Relaxed structures: Y2Pt3AlSi4

One point defect at a time was put into Y2Pt3AlSi4: Pt-on-Y antisite; Pt vacancy (4-fold site); N interstitial. The perfect cell has 30 atoms. Its lattice was held, and the atoms relaxed.

Y2Pt3AlSi4 (P-4m2), relaxed in r2SCAN:
{"group": "P-4m2", "cell": {"a": 4.053, "c": 10.449}, "sites": [["Al", "1b", 0.5, 0.5, 0], ["Pt", "1a", 0, 0, 0], ["Pt", "2g", 0, 0.5, 0.3729], ["Si", "1c", 0.5, 0.5, 0.5], ["Si", "1d", 0, 0, 0.5], ["Si", "2g", 0, 0.5, 0.1447], ["Y", "2g", 0, 0.5, 0.7511]]}

A neutral Pt-on-Y antisite in Y2Pt3AlSi4 (P-4m2), 30-atom cell, relaxed in r2SCAN:
30
Lattice="4.0527 4.0527 0 -8.1053 4.0527 0 0 0 10.4492" pbc="T T T"
Al -2.018 2.06 0.03
Pt -0.112 4.007 0.021
Pt 3.955 4.045 0.027
Pt -4.13 4.107 0.026
Al -2.06 6.011 0.026
Si -6.092 3.979 1.501
Si 2.038 4.153 1.544
Si -2.062 4.021 1.581
Pt 0.973 2.03 2
Y -0.027 6.056 2.621
Y -4.052 6.106 2.656
Pt 1.909 3.981 3.911
Pt -6.128 4.113 3.899
Pt -2.083 4.056 3.958
Si -2.067 1.97 5.192
Si 3.97 4.073 5.176
Si -2.034 6.133 5.23
Si 1.961 2.019 5.302
Si -4.118 4.043 5.253
Si -0.076 4.033 5.278
Pt -4.061 6.1 6.535
Pt -0.078 1.986 6.575
Pt -0.032 6.083 6.585
Y -2.047 4.042 7.853
Y 1.979 4.046 7.861
Y -6.078 4.063 7.891
Si 0.018 2.014 8.939
Si -4.019 6.096 8.904
Si 0.001 6.067 8.978
Al -6.01 6.108 10.339

A neutral Pt-on-Y antisite in Y2Pt3AlSi4 (P-4m2), 30-atom cell, relaxed in PBEsol:
30
Lattice="4.0336 4.0336 0 -8.0672 4.0336 0 0 0 10.4011" pbc="T T T"
Al -2.011 2.053 0.021
Pt -0.092 3.99 0.026
Pt 3.952 4.03 0.031
Pt -4.094 4.083 0.025
Al -2.04 5.976 0.028
Si -6.057 3.962 1.492
Si 2.035 4.138 1.54
Si -2.042 3.995 1.584
Pt 0.929 2.021 1.986
Y -0.034 6.033 2.619
Y -4.034 6.075 2.645
Pt 1.887 3.948 3.885
Pt -2.073 4.035 3.943
Pt -6.105 4.105 3.869
Si 3.945 4.053 5.142
Si -2.065 1.953 5.166
Si -4.104 4.03 5.227
Si -2.029 6.111 5.198
Si 1.948 2.007 5.287
Si -0.077 4.011 5.264
Pt -4.041 6.077 6.506
Pt -0.086 1.969 6.551
Pt -0.036 6.057 6.553
Y -2.038 4.022 7.818
Y 1.969 4.024 7.829
Y -6.045 4.047 7.857
Si 0.021 2.004 8.899
Si 0 6.04 8.928
Si -3.988 6.07 8.859
Al -5.97 6.082 10.29

A neutral Pt vacancy (4-fold site) in Y2Pt3AlSi4 (P-4m2), 30-atom cell, relaxed in r2SCAN:
{"group": "C222", "cell": {"a": 5.731, "b": 17.194, "c": 10.449}, "sites": [["Al", "2b", 0, 0.5, 0], ["Al", "4g", 0, 0.1672, 0], ["Pt", "4g", 0, 0.332, 0], ["Pt", "4k", 0.25, 0.25, 0.3739], ["Pt", "8l", 0.2489, 0.4167, 0.627], ["Si", "2c", 0, 0.5, 0.5], ["Si", "2d", 0, 0, 0.5], ["Si", "4h", 0, 0.1661, 0.5], ["Si", "4h", 0, 0.3336, 0.5], ["Si", "4k", 0.25, 0.25, 0.1461], ["Si", "8l", 0.2474, 0.083, 0.8567], ["Y", "4k", 0.25, 0.25, 0.7476], ["Y", "8l", 0.248, 0.0831, 0.2487]]}

A neutral Pt vacancy (4-fold site) in Y2Pt3AlSi4 (P-4m2), 30-atom cell, relaxed in PBEsol:
{"group": "C222", "cell": {"a": 5.704, "b": 17.113, "c": 10.401}, "sites": [["Al", "2b", 0, 0.5, 0], ["Al", "4g", 0, 0.167, 0], ["Pt", "4g", 0, 0.3325, 0], ["Pt", "4k", 0.25, 0.25, 0.3736], ["Pt", "8l", 0.2491, 0.4167, 0.6275], ["Si", "2c", 0, 0.5, 0.5], ["Si", "2d", 0, 0, 0.5], ["Si", "4h", 0, 0.1662, 0.5], ["Si", "4h", 0, 0.3336, 0.5], ["Si", "4k", 0.25, 0.25, 0.1463], ["Si", "8l", 0.2455, 0.0824, 0.8566], ["Y", "4k", 0.25, 0.25, 0.7482], ["Y", "8l", 0.2489, 0.0833, 0.2489]]}

A neutral N interstitial in Y2Pt3AlSi4 (P-4m2), 30-atom cell, relaxed in r2SCAN:
31
Lattice="4.0527 4.0527 0 -8.1053 4.0527 0 0 0 10.4492" pbc="T T T"
Al -2.03 1.938 0.038
Pt -4.127 3.971 0.023
Pt 0.075 4.135 0.023
Al -2.022 6.167 0.038
Pt 0 0 0.056
Si -2.026 4.053 1.467
N 2.026 2.026 1.59
Si 2.026 3.86 1.587
Si -6.078 4.246 1.587
Y -4.053 2.026 2.589
Y -0.073 2.007 2.665
Y -3.98 6.099 2.665
Pt -2.026 4.053 3.87
Pt -6.067 4.016 3.984
Pt 2.014 4.09 3.984
Si 2.026 2.026 5.249
Si -4.021 4.048 5.242
Si -0.032 4.057 5.242
Si 0 0 5.273
Si -2.044 2.081 5.258
Si -2.008 6.024 5.258
Pt -4.053 2.026 6.581
Pt -0.018 2.043 6.571
Pt -4.035 6.062 6.571
Y 2.024 4.041 7.795
Y -6.076 4.064 7.795
Y -2.026 4.053 7.894
Si -4.053 2.026 8.945
Si -0.053 2.03 8.956
Si -4 6.075 8.956
Al 2.026 2.026 10.189

A neutral N interstitial in Y2Pt3AlSi4 (P-4m2), 30-atom cell, relaxed in PBEsol:
31
Lattice="4.0336 4.0336 0 -8.0672 4.0336 0 0 0 10.4011" pbc="T T T"
Pt 0 0 0.05
Al -2.024 1.935 0.042
Pt -4.095 3.962 0.02
Pt 0.062 4.105 0.02
Al -2.009 6.132 0.042
Si -2.017 4.034 1.468
N 2.017 2.017 1.596
Si 2.016 3.854 1.578
Si -6.05 4.213 1.578
Y -4.034 2.017 2.585
Y -0.071 1.996 2.653
Y -3.963 6.071 2.653
Pt -2.017 4.034 3.852
Pt -6.039 3.999 3.959
Pt 2.005 4.069 3.959
Si 0 0 5.249
Si 2.017 2.017 5.225
Si -2.033 2.068 5.235
Si -4.005 4.03 5.219
Si -0.029 4.037 5.219
Si -2.001 5.999 5.235
Pt -0.016 2.031 6.543
Pt -4.017 6.036 6.543
Pt -4.034 2.017 6.551
Y -6.047 4.046 7.765
Y 2.013 4.021 7.765
Y -2.017 4.034 7.85
Si -4.034 2.017 8.899
Si -0.06 2.021 8.911
Si -3.973 6.046 8.911
Al 2.017 2.017 10.136
